Relaxed structures: Ti2W3C2N3

In Ti2W3C2N3, one C atom in 8 (next to 6 W) was replaced by O, F or S. All runs used one cell of 40 atoms, in which the atoms and the lattice relaxed.

Ti2W3C2N3 (P3m1), spin-polarized, relaxed in r2SCAN:
{"group": "P3m1", "cell": {"a": 2.901, "c": 14.043}, "sites": [["C", "1b", "1/3", "2/3", 0.199], ["C", "1b", "1/3", "2/3", 0.6004], ["N", "1b", "1/3", "2/3", 0.3952], ["N", "1b", "1/3", "2/3", 0.8061], ["N", "1b", "1/3", "2/3", 0.9995], ["Ti", "1c", "2/3", "1/3", 0.5043], ["Ti", "1c", "2/3", "1/3", 0.6948], ["W", "1c", "2/3", "1/3", 0.1012], ["W", "1c", "2/3", "1/3", 0.3011], ["W", "1c", "2/3", "1/3", 0.8983]]}

O substituting for C (next to 6 W) in Ti2W3C2N3 (P3m1), 1 in 8, spin-polarized, relaxed in r2SCAN:
{"group": "P3m1", "cell": {"a": 5.803, "c": 14.054}, "sites": [["C", "1a", 0, 0, 0.3997], ["C", "3d", 0.5001, 0.0002, 0.3998], ["C", "3d", 0.5004, 0.0007, 0.8011], ["N", "1a", 0, 0, 0.1947], ["N", "1a", 0, 0, 0.6061], ["N", "1a", 0, 0, 0.9968], ["N", "3d", 0.0003, 0.5002, 0.1951], ["N", "3d", 0.0013, 0.5006, 0.0025], ["N", "3d", 0.0044, 0.5022, 0.6039], ["O", "1a", 0, 0, 0.7948], ["Ti", "1c", "2/3", "1/3", 0.3058], ["Ti", "1c", "2/3", "1/3", 0.4941], ["Ti", "3d", 0.1666, 0.3332, 0.4947], ["Ti", "3d", 0.1667, 0.3334, 0.305], ["W", "1c", "2/3", "1/3", 0.1034], ["W", "1c", "2/3", "1/3", 0.6985], ["W", "1c", "2/3", "1/3", 0.899], ["W", "3d", 0.1672, 0.3343, 0.1023], ["W", "3d", 0.1696, 0.3392, 0.6974], ["W", "3d", 0.1719, 0.3438, 0.9006]]}

O substituting for C (next to 6 W) in Ti2W3C2N3 (P3m1), 1 in 8, spin-polarized, relaxed in PBEsol:
{"group": "P3m1", "cell": {"a": 5.771, "c": 13.95}, "sites": [["C", "1a", 0, 0, 0.3997], ["C", "3d", 0.0002, 0.5001, 0.8007], ["C", "3d", 0.5003, 0.0006, 0.4], ["N", "1a", 0, 0, 0.1969], ["N", "1a", 0, 0, 0.6033], ["N", "1a", 0, 0, 0.9977], ["N", "3d", 0.0005, 0.5002, 0.1971], ["N", "3d", 0.001, 0.5005, 0.003], ["N", "3d", 0.0036, 0.5018, 0.6022], ["O", "1a", 0, 0, 0.7914], ["Ti", "1c", "2/3", "1/3", 0.3061], ["Ti", "1c", "2/3", "1/3", 0.4943], ["Ti", "3d", 0.1667, 0.3334, 0.4945], ["Ti", "3d", 0.1668, 0.3335, 0.3051], ["W", "1c", "2/3", "1/3", 0.1039], ["W", "1c", "2/3", "1/3", 0.6977], ["W", "1c", "2/3", "1/3", 0.8991], ["W", "3d", 0.1672, 0.3343, 0.1032], ["W", "3d", 0.169, 0.338, 0.6964], ["W", "3d", 0.171, 0.342, 0.9012]]}

F substituting for C (next to 6 W) in Ti2W3C2N3 (P3m1), 1 in 8, spin-polarized, relaxed in r2SCAN (doubtful: the result may have an error that comes from the set-up or the analysis):
{"group": "P3m1", "cell": {"a": 5.807, "c": 14.176}, "sites": [["C", "1a", 0, 0, 0.3993], ["C", "3d", 0.0011, 0.5005, 0.8025], ["C", "3d", 0.5004, 0.0009, 0.3994], ["F", "1a", 0, 0, 0.7721], ["N", "1a", 0, 0, 0.0015], ["N", "1a", 0, 0, 0.1963], ["N", "1a", 0, 0, 0.6022], ["N", "3d", 0.0005, 0.5002, 0.1958], ["N", "3d", 0.0025, 0.5012, 0.6022], ["N", "3d", 0.5003, 0.0005, 0.0056], ["Ti", "1c", "2/3", "1/3", 0.3057], ["Ti", "1c", "2/3", "1/3", 0.4934], ["Ti", "3d", 0.166, 0.3319, 0.4944], ["Ti", "3d", 0.1666, 0.3332, 0.3057], ["W", "1c", "2/3", "1/3", 0.1046], ["W", "1c", "2/3", "1/3", 0.6984], ["W", "1c", "2/3", "1/3", 0.8984], ["W", "3d", 0.167, 0.3341, 0.1041], ["W", "3d", 0.1717, 0.3435, 0.9051], ["W", "3d", 0.1749, 0.3498, 0.6945]]}

F substituting for C (next to 6 W) in Ti2W3C2N3 (P3m1), 1 in 8, spin-polarized, relaxed in PBEsol (doubtful: the result may have an error that comes from the set-up or the analysis):
{"group": "P3m1", "cell": {"a": 5.779, "c": 14.04}, "sites": [["C", "1a", 0, 0, 0.3994], ["C", "3d", 0.0016, 0.5008, 0.8013], ["C", "3d", 0.5004, 0.0007, 0.3997], ["F", "1a", 0, 0, 0.7745], ["N", "1a", 0, 0, 0.0005], ["N", "1a", 0, 0, 0.1983], ["N", "1a", 0, 0, 0.6011], ["N", "3d", 0.0006, 0.5003, 0.198], ["N", "3d", 0.002, 0.501, 0.6003], ["N", "3d", 0.5007, 0.0015, 0.0058], ["Ti", "1c", "2/3", "1/3", 0.3063], ["Ti", "1c", "2/3", "1/3", 0.4934], ["Ti", "3d", 0.1659, 0.3318, 0.4938], ["Ti", "3d", 0.1668, 0.3335, 0.3057], ["W", "1c", "2/3", "1/3", 0.1054], ["W", "1c", "2/3", "1/3", 0.6974], ["W", "1c", "2/3", "1/3", 0.8986], ["W", "3d", 0.1671, 0.3343, 0.1048], ["W", "3d", 0.1723, 0.3446, 0.9052], ["W", "3d", 0.1741, 0.3481, 0.6936]]}

S substituting for C (next to 6 W) in Ti2W3C2N3 (P3m1), 1 in 8, spin-polarized, relaxed in r2SCAN:
{"group": "P3m1", "cell": {"a": 5.843, "c": 14.119}, "sites": [["C", "1a", 0, 0, 0.3987], ["C", "3d", 0.0023, 0.5011, 0.801], ["C", "3d", 0.5001, 0.0001, 0.399], ["N", "1a", 0, 0, 0.0053], ["N", "1a", 0, 0, 0.1952], ["N", "1a", 0, 0, 0.6023], ["N", "3d", 0.0004, 0.5002, 0.1948], ["N", "3d", 0.5011, 0.0022, 0.0034], ["N", "3d", 0.5012, 0.0025, 0.6018], ["S", "1a", 0, 0, 0.7991], ["Ti", "1c", "2/3", "1/3", 0.3055], ["Ti", "1c", "2/3", "1/3", 0.4936], ["Ti", "3d", 0.1661, 0.3321, 0.4933], ["Ti", "3d", 0.1668, 0.3335, 0.3054], ["W", "1c", "2/3", "1/3", 0.1037], ["W", "1c", "2/3", "1/3", 0.6982], ["W", "1c", "2/3", "1/3", 0.8994], ["W", "3d", 0.1664, 0.3328, 0.1036], ["W", "3d", 0.1721, 0.3442, 0.6938], ["W", "3d", 0.1741, 0.3482, 0.9036]]}

S substituting for C (next to 6 W) in Ti2W3C2N3 (P3m1), 1 in 8, spin-polarized, relaxed in PBEsol:
{"group": "P3m1", "cell": {"a": 5.809, "c": 14.023}, "sites": [["C", "1a", 0, 0, 0.3988], ["C", "3d", 0.0024, 0.5012, 0.8004], ["C", "3d", 0.5001, 0.0003, 0.3989], ["N", "1a", 0, 0, 0.0056], ["N", "1a", 0, 0, 0.1973], ["N", "1a", 0, 0, 0.6002], ["N", "3d", 0.0002, 0.5001, 0.197], ["N", "3d", 0.5013, 0.0026, 0.0044], ["N", "3d", 0.5015, 0.0031, 0.5997], ["S", "1a", 0, 0, 0.7983], ["Ti", "1c", "2/3", "1/3", 0.3055], ["Ti", "1c", "2/3", "1/3", 0.493], ["Ti", "3d", 0.1661, 0.3321, 0.4929], ["Ti", "3d", 0.1667, 0.3334, 0.3053], ["W", "1c", "2/3", "1/3", 0.1047], ["W", "1c", "2/3", "1/3", 0.6974], ["W", "1c", "2/3", "1/3", 0.8998], ["W", "3d", 0.1665, 0.333, 0.1045], ["W", "3d", 0.1723, 0.3446, 0.6927], ["W", "3d", 0.1738, 0.3476, 0.9039]]}
